Crystal record: Lu2MgSnO6 (P4/mmm)

This crystal was built from La2ZnSiO6 (P4/mmm; itself made from LaAlO3 by substitution) by replacing Si by Sn, then replacing Zn by Mg, then replacing La by Lu.

We optimised the atoms and lattice with plane-wave PBEsol in VASP, keeping the symmetry. For comparison we relaxed it with the machine-learned potential MACE-MPA-0.

Computing times, on virtual CPUs of a shared server
Method | k-points | One run
PBEsol (VASP) | 8×8×4 | 2.8 min on 1 CPU
MACE-MPA-0 | n/a | under 1 s on 1 CPU
One run is the wall time to compute the 10-atom cell from scratch, at fixed geometry with those k-points, plus any analysis of its bands, orbitals and charges, which differs between methods.

A machine-learned potential finds that this structure, once disturbed, distorts and gains at least 472 meV per atom. PBEsol (VASP): With the Lu_3 pseudopotential, Lu's bonds to O and F come out up to about 1% shorter than in all-electron runs with the same functional, and volumes up to 4% smaller.

The crystal is tetragonal (P4/mmm). Its primitive cell in fractional coordinates:
a, b, c = 3.859, 3.859, 7.911 Å; α, β, γ = 90°, 90°, 90°
O 0.5 0 0
O 0 0.5 0
O 0 0 0.255
O 0.5 0 0.5
O 0 0.5 0.5
O 0 0 0.745
Sn 0 0 0
Mg 0 0 0.5
Lu 0.5 0.5 0.2969
Lu 0.5 0.5 0.7031

Sn has 6 O at 1.93 to 2.02 Å.

Method | Band gap (eV) | Formation energy (eV/atom) | Volume per atom (Å³)
PBEsol | 2.15 | −2.449 | 11.78
MACE-MPA-0 | n/a | −2.484 | 12.23

In PBEsol the gap is indirect; the valence edge is mainly O p; the conduction edge is mainly Lu d and Lu s.

At 0 K, MACE-MPA-0 finds it unstable, with imaginary vibration at the zone centre (down to 241i cm⁻¹).